Relaxed structures: SnGe2SiO8

In SnGe2SiO8, every Ge atom was replaced by Hf or Pb. Each began in the structure of SnGe2SiO8, and the atoms and the lattice relaxed within its symmetry.

SnGe2SiO8 (Cmmm), relaxed in SG4 (VASP):
{"group": "Cmmm", "cell": {"a": 6.231, "b": 6.344, "c": 5.857}, "sites": [["Ge", "4k", 0, 0, 0.2388], ["O", "4i", 0, 0.2031, 0], ["O", "4j", 0, 0.1808, 0.5], ["O", "8o", 0.1945, 0.5, 0.2219], ["Si", "2b", 0, 0.5, 0], ["Sn", "2c", 0, 0.5, 0.5]]}

SnGe2SiO8 (Cmmm), relaxed in LDA (ABINIT):
{"group": "Cmmm", "cell": {"a": 6.163, "b": 6.277, "c": 5.818}, "sites": [["Ge", "4k", 0, 0, 0.2387], ["O", "4i", 0, 0.2036, 0], ["O", "4j", 0, 0.1807, 0.5], ["O", "8o", 0.1949, 0.5, 0.2216], ["Si", "2b", 0, 0.5, 0], ["Sn", "2c", 0, 0.5, 0.5]]}

SnGe2SiO8 (Cmmm), relaxed in SCAN (VASP):
{"group": "Cmmm", "cell": {"a": 6.22, "b": 6.334, "c": 5.85}, "sites": [["Ge", "4k", 0, 0, 0.2389], ["O", "4i", 0, 0.2036, 0], ["O", "4j", 0, 0.1814, 0.5], ["O", "8o", 0.1941, 0.5, 0.2222], ["Si", "2b", 0, 0.5, 0], ["Sn", "2c", 0, 0.5, 0.5]]}

SnHf2SiO8 (Cmmm), relaxed in r2SCAN (VASP):
{"group": "Cmmm", "cell": {"a": 6.556, "b": 6.6, "c": 6.165}, "sites": [["Hf", "4k", 0, 0, 0.2399], ["O", "4g", 0.219, 0, 0], ["O", "4h", 0.194, 0, 0.5], ["O", "8n", 0, 0.3153, 0.2204], ["Si", "2b", 0, 0.5, 0], ["Sn", "2c", 0, 0.5, 0.5]]}

SnHf2SiO8 (Cmmm), relaxed in PBEsol (VASP):
{"group": "Cmmm", "cell": {"a": 6.564, "b": 6.603, "c": 6.164}, "sites": [["Hf", "4k", 0, 0, 0.24], ["O", "4g", 0.218, 0, 0], ["O", "4h", 0.1936, 0, 0.5], ["O", "8n", 0, 0.3148, 0.2201], ["Si", "2b", 0, 0.5, 0], ["Sn", "2c", 0, 0.5, 0.5]]}

SnHf2SiO8 (Cmmm), relaxed in SG4 (VASP):
{"group": "Cmmm", "cell": {"a": 6.56, "b": 6.601, "c": 6.162}, "sites": [["Hf", "4k", 0, 0, 0.2399], ["O", "4g", 0.2182, 0, 0], ["O", "4h", 0.1936, 0, 0.5], ["O", "8n", 0, 0.315, 0.2198], ["Si", "2b", 0, 0.5, 0], ["Sn", "2c", 0, 0.5, 0.5]]}

SnHf2SiO8 (Cmmm), relaxed in LDA (ABINIT):
{"group": "Cmmm", "cell": {"a": 6.496, "b": 6.531, "c": 6.104}, "sites": [["Hf", "4k", 0, 0, 0.2398], ["O", "4g", 0.2185, 0, 0], ["O", "4h", 0.1932, 0, 0.5], ["O", "8n", 0, 0.3147, 0.2195], ["Si", "2b", 0, 0.5, 0], ["Sn", "2c", 0, 0.5, 0.5]]}

SnPb2SiO8 (Cmmm), relaxed in SG4 (VASP):
{"group": "Cmmm", "cell": {"a": 6.698, "b": 6.739, "c": 6.342}, "sites": [["O", "4g", 0.2291, 0, 0], ["O", "4h", 0.1997, 0, 0.5], ["O", "8n", 0, 0.3241, 0.2216], ["Pb", "4k", 0, 0, 0.2381], ["Si", "2b", 0, 0.5, 0], ["Sn", "2c", 0, 0.5, 0.5]]}

SnPb2SiO8 (Cmmm), relaxed in LDA (ABINIT):
{"group": "Cmmm", "cell": {"a": 6.632, "b": 6.665, "c": 6.305}, "sites": [["O", "4g", 0.2299, 0, 0], ["O", "4h", 0.1999, 0, 0.5], ["O", "8n", 0, 0.3241, 0.2215], ["Pb", "4k", 0, 0, 0.2379], ["Si", "2b", 0, 0.5, 0], ["Sn", "2c", 0, 0.5, 0.5]]}

SnPb2SiO8 (Cmmm), relaxed in SCAN (VASP):
{"group": "Cmmm", "cell": {"a": 6.693, "b": 6.729, "c": 6.339}, "sites": [["O", "4g", 0.2307, 0, 0], ["O", "4h", 0.2015, 0, 0.5], ["O", "8n", 0, 0.3245, 0.2222], ["Pb", "4k", 0, 0, 0.2381], ["Si", "2b", 0, 0.5, 0], ["Sn", "2c", 0, 0.5, 0.5]]}

SnHf2SiO8 (Cmmm), held on the lattice of SnGe2SiO8, relaxed in SG4 (VASP):
{"group": "Cmmm", "cell": {"a": 6.231, "b": 6.344, "c": 5.857}, "sites": [["Hf", "4k", 0, 0, 0.2402], ["O", "4i", 0, 0.2244, 0], ["O", "4j", 0, 0.197, 0.5], ["O", "8o", 0.186, 0.5, 0.2197], ["Si", "2b", 0, 0.5, 0], ["Sn", "2c", 0, 0.5, 0.5]]}

SnHf2SiO8 (Cmmm), held on the lattice of SnGe2SiO8, relaxed in LDA (ABINIT):
{"group": "Cmmm", "cell": {"a": 6.163, "b": 6.277, "c": 5.819}, "sites": [["Hf", "4k", 0, 0, 0.2399], ["O", "4i", 0, 0.2244, 0], ["O", "4j", 0, 0.1963, 0.5], ["O", "8o", 0.186, 0.5, 0.2191], ["Si", "2b", 0, 0.5, 0], ["Sn", "2c", 0, 0.5, 0.5]]}
